Crystal record: Ni3Fe2Cu3 (Cmmm)

This crystal was modelled from Ni3Cu5 (Cmmm) by replacing 40% of the Cu by Fe in an ordered pattern.

The DFT code relaxed the cell in PBEsol, with the DFT code's soft PAW datasets, plane waves to 420 eV, Gaussian smearing of 0.1 eV. A copy was also relaxed with the machine-learned potential PET-OMat-S and r2SCAN.

Computing times, on virtual CPUs of a shared AMD EPYC server
Method | k-points | One run
PBEsol | 8×8×11 | 2.2 min on 1 CPU
r2SCAN | 8×8×11 | 53 s on 2 CPUs
PET-OMat-S | n/a | under 1 s on 1 CPU
One run is the wall time to compute the 8-atom cell from scratch, at fixed geometry with those k-points, plus any analysis of its bands, orbitals and charges, which differs between methods.

The density of states is a broadened average over interpolated bands, and can be 20% or more from the value at the Fermi level itself. Bulk Ni3Fe2Cu3 was computed with parallel spins. At its relaxed geometry under PBEsol, one antiparallel start ends within 15 meV per magnetic atom, so the true order is left open.

The crystal is orthorhombic (Cmmm). Its primitive cell in extended XYZ format, in Å:
8
Lattice="3.6261 -3.4317 0 3.6261 3.4317 0 0 0 3.5428" pbc="T T T"
Ni 0 0 0
Ni 1.8 0 1.771
Ni 5.453 0 1.771
Cu 3.626 0 0
Cu 3.626 -1.73 1.771
Cu 3.626 1.73 1.771
Fe 1.813 1.716 0
Fe 1.813 -1.716 0

Property | Method and value
Formation energy (eV/atom) | PBEsol gives 0.079, PET-OMat-S gives 0.054, r2SCAN gives 0.043
Spin moment per atom (μB) | PBEsol gives 0.97, r2SCAN gives 1.06
Volume per atom (Å³) | PBEsol gives 11.02, PET-OMat-S gives 11.45, r2SCAN gives 11.29
Bulk modulus (GPa) | PBEsol gives 194, PET-OMat-S gives 160, r2SCAN gives 182
Density of states within 0.4 eV of E_F (states/eV per atom) | PBEsol gives 1.00, r2SCAN gives 0.71

It has no band gap in PBEsol, and the states at the Fermi level are mainly Fe d and Ni d.

At 0 K, PBEsol finds no imaginary vibration at the zone centre. In PBEsol it is unstable against its elements.